Crystal record: Li2PCl (P-6m2)

Li2PCl was modelled from Li2PF (P-6m2; itself made from LiO by substitution) by replacing F by Cl.

Method
The DFT code relaxed the cell in PBE+D3(BJ), with the DFT code's soft PAW datasets, plane waves to 420 eV, Gaussian smearing of 0.1 eV. A copy was also relaxed with r2SCAN+D4.

Computing times, on virtual CPUs of a shared Intel Xeon (Granite Rapids) server
Method | k-points | One run
PBE+D3(BJ) | 11×11×3 | 23 s on 1 CPU
r2SCAN+D4 | 11×11×3 | 13 s on 1 CPU
One run is the wall time to compute the 8-atom cell from scratch, at fixed geometry with those k-points, plus any analysis of its bands, orbitals and charges, which differs between methods.

A machine-learned potential finds that this structure, once disturbed, distorts and gains at least 28 meV per atom. The density of states is a broadened average over interpolated bands, and can be 20% or more from the value at the Fermi level itself. The formation energy's elemental references include orthorhombic P.

Structure
The crystal is hexagonal (P-6m2). Its primitive cell in extended XYZ format, in Å:
8
Lattice="3.6755 0 0 -1.8378 3.1831 0 0 0 11.3306" pbc="T T T"
Li 1.838 1.061 8.688
Li 1.838 1.061 2.643
Li 0 0 0
Li 0 2.122 5.665
Cl 0 0 4.062
Cl 0 0 7.269
P 0 2.122 10.3
P 0 2.122 1.031

Properties
Formation energy (eV/atom): PBE+D3(BJ) gives −1.158, r2SCAN+D4 gives −1.230
Volume per atom (Å³): PBE+D3(BJ) gives 16.57, r2SCAN+D4 gives 17.45
Density of states at E_F (states/eV per atom): PBE+D3(BJ) gives 0.10, r2SCAN+D4 gives 0.10

It has no band gap in PBE+D3(BJ), and the states at the Fermi level are mainly P p.